Relaxed structures: Mn2GeSe4

In Mn2GeSe4, every Ge atom was replaced by Si or Sn. Each began in the structure of Mn2GeSe4, and the atoms and the lattice relaxed within its symmetry.

Mn2GeSe4 (I-42m), spin-polarized, relaxed in LDA (GPAW):
{"group": "I-42m", "cell": {"a": 5.299, "c": 11.082}, "sites": [["Ge", "2a", 0, 0, 0], ["Mn", "4d", 0, 0.5, 0.25], ["Se", "8i", 0.2315, 0.2315, 0.3831]]}

Mn2SiSe4 (I-42m), spin-polarized, relaxed in r2SCAN (our DFT code) (doubtful: it relaxed to a cell whose proportions differ from the given one's by over 8%):
{"group": "I-42m", "cell": {"a": 5.945, "c": 10.272}, "sites": [["Mn", "4d", 0, 0.5, 0.25], ["Se", "8i", 0.2336, 0.2336, 0.8866], ["Si", "2a", 0, 0, 0]]}

Mn2SiSe4 (I-42m), spin-polarized, relaxed in LDA (CP2K):
{"group": "I-42m", "cell": {"a": 5.558, "c": 10.46}, "sites": [["Mn", "4d", 0, 0.5, 0.25], ["Se", "8i", 0.2492, 0.2492, 0.8873], ["Si", "2a", 0, 0, 0]]}

Mn2SnSe4 (I-42m), spin-polarized, relaxed in LDA (GPAW):
{"group": "I-42m", "cell": {"a": 5.398, "c": 11.351}, "sites": [["Mn", "4d", 0, 0.5, 0.25], ["Se", "8i", 0.2188, 0.2188, 0.377], ["Sn", "2a", 0, 0, 0]]}

Mn2SnSe4 (I-42m), spin-polarized, relaxed in r2SCAN (our DFT code):
{"group": "I-42m", "cell": {"a": 5.84, "c": 11.303}, "sites": [["Mn", "4d", 0, 0.5, 0.25], ["Se", "8i", 0.2391, 0.2391, 0.3788], ["Sn", "2a", 0, 0, 0]]}

Mn2SnSe4 (I-42m), held on the lattice of Mn2GeSe4, spin-polarized, relaxed in PBEsol (our DFT code):
{"group": "I-42m", "cell": {"a": 5.513, "c": 10.991}, "sites": [["Mn", "4d", 0, 0.5, 0.25], ["Se", "8i", 0.2185, 0.2185, 0.38], ["Sn", "2a", 0, 0, 0]]}

Mn2SnSe4 (I-42m), held on the lattice of Mn2GeSe4, spin-polarized, relaxed in r2SCAN (our DFT code) (doubtful: it relaxed to a cell whose proportions differ from the given one's by over 8%):
{"group": "I-42m", "cell": {"a": 5.902, "c": 10.599}, "sites": [["Mn", "4d", 0, 0.5, 0.25], ["Se", "8i", 0.2365, 0.2365, 0.3805], ["Sn", "2a", 0, 0, 0]]}

Mn2SnSe4 (I-42m), held on the lattice of Mn2GeSe4, spin-polarized, relaxed in LDA (CP2K):
{"group": "I-42m", "cell": {"a": 5.461, "c": 10.877}, "sites": [["Mn", "4d", 0, 0.5, 0.25], ["Se", "8i", 0.2181, 0.2181, 0.3809], ["Sn", "2a", 0, 0, 0]]}
